Relaxed structures: Ru3Rh2Co7

In Ru3Rh2Co7, every Rh atom was replaced by Al or Ir. Each began in the structure of Ru3Rh2Co7, and the atoms and the lattice relaxed within its symmetry.

Ru3Rh2Co7 (P3m1), spin-polarized, relaxed in r2SCAN (VASP):
{"group": "P3m1", "cell": {"a": 2.62, "c": 24.658}, "sites": [["Co", "1b", "1/3", "2/3", 0.5418], ["Co", "1b", "1/3", "2/3", 0.8771], ["Co", "1c", "2/3", "1/3", 0.1246], ["Co", "1c", "2/3", "1/3", 0.2939], ["Co", "1c", "2/3", "1/3", 0.4642], ["Co", "1c", "2/3", "1/3", 0.6203], ["Co", "1c", "2/3", "1/3", 0.9541], ["Rh", "1b", "1/3", "2/3", 0.0398], ["Rh", "1b", "1/3", "2/3", 0.3788], ["Ru", "1b", "1/3", "2/3", 0.2092], ["Ru", "1b", "1/3", "2/3", 0.7052], ["Ru", "1c", "2/3", "1/3", 0.7911]]}

Ru3Ir2Co7 (P3m1), spin-polarized, relaxed in PBEsol (Quantum ESPRESSO):
{"group": "P3m1", "cell": {"a": 2.612, "c": 24.249}, "sites": [["Co", "1b", "1/3", "2/3", 0.5419], ["Co", "1b", "1/3", "2/3", 0.8767], ["Co", "1c", "2/3", "1/3", 0.1267], ["Co", "1c", "2/3", "1/3", 0.2916], ["Co", "1c", "2/3", "1/3", 0.4636], ["Co", "1c", "2/3", "1/3", 0.6208], ["Co", "1c", "2/3", "1/3", 0.9546], ["Ir", "1b", "1/3", "2/3", 0.041], ["Ir", "1b", "1/3", "2/3", 0.3772], ["Ru", "1b", "1/3", "2/3", 0.2091], ["Ru", "1b", "1/3", "2/3", 0.705], ["Ru", "1c", "2/3", "1/3", 0.7919]]}
